Relaxed structures: Fe5GaGe2

In Fe5GaGe2, every Ge atom was replaced by Si, Sn or Pb. Each began in the structure of Fe5GaGe2, and the atoms and the lattice relaxed within its symmetry.

Fe5GaGe2 (I4/mmm), spin-polarized, relaxed in LDA (our DFT code):
{"group": "I4/mmm", "cell": {"a": 5.575, "c": 5.592}, "sites": [["Fe", "2a", 0, 0, 0], ["Fe", "8f", 0.25, 0.25, 0.25], ["Ga", "2b", 0, 0, 0.5], ["Ge", "4c", 0, 0.5, 0]]}

Fe5GaSi2 (I4/mmm), spin-polarized, relaxed in LDA (our DFT code):
{"group": "I4/mmm", "cell": {"a": 5.486, "c": 5.47}, "sites": [["Fe", "2a", 0, 0, 0], ["Fe", "8f", 0.25, 0.25, 0.25], ["Ga", "2b", 0, 0, 0.5], ["Si", "4c", 0, 0.5, 0]]}

Fe5GaSn2 (I4/mmm), spin-polarized, relaxed in LDA (our DFT code) (doubtful):
{"group": "I4/mmm", "cell": {"a": 5.79, "c": 5.934}, "sites": [["Fe", "2a", 0, 0, 0], ["Fe", "8f", 0.25, 0.25, 0.25], ["Ga", "2b", 0, 0, 0.5], ["Sn", "4c", 0, 0.5, 0]]}

Fe5GaPb2 (I4/mmm), spin-polarized, unstable to distortion according to a learned potential, relaxed in LDA (CP2K):
{"group": "I4/mmm", "cell": {"a": 5.477, "c": 7.573}, "sites": [["Fe", "2a", 0, 0, 0], ["Fe", "8f", 0.25, 0.25, 0.25], ["Ga", "2b", 0, 0, 0.5], ["Pb", "4c", 0, 0.5, 0]]}

Fe5GaSi2 (I4/mmm), held on the lattice of Fe5GaGe2, spin-polarized, relaxed in PBEsol (VASP):
{"group": "I4/mmm", "cell": {"a": 5.634, "c": 5.654}, "sites": [["Fe", "2a", 0, 0, 0], ["Fe", "8f", 0.25, 0.25, 0.25], ["Ga", "2b", 0, 0, 0.5], ["Si", "4c", 0, 0.5, 0]]}

Fe5GaSi2 (I4/mmm), held on the lattice of Fe5GaGe2, spin-polarized, relaxed in LDA (our DFT code):
{"group": "I4/mmm", "cell": {"a": 5.575, "c": 5.592}, "sites": [["Fe", "2a", 0, 0, 0], ["Fe", "8f", 0.25, 0.25, 0.25], ["Ga", "2b", 0, 0, 0.5], ["Si", "4c", 0, 0.5, 0]]}
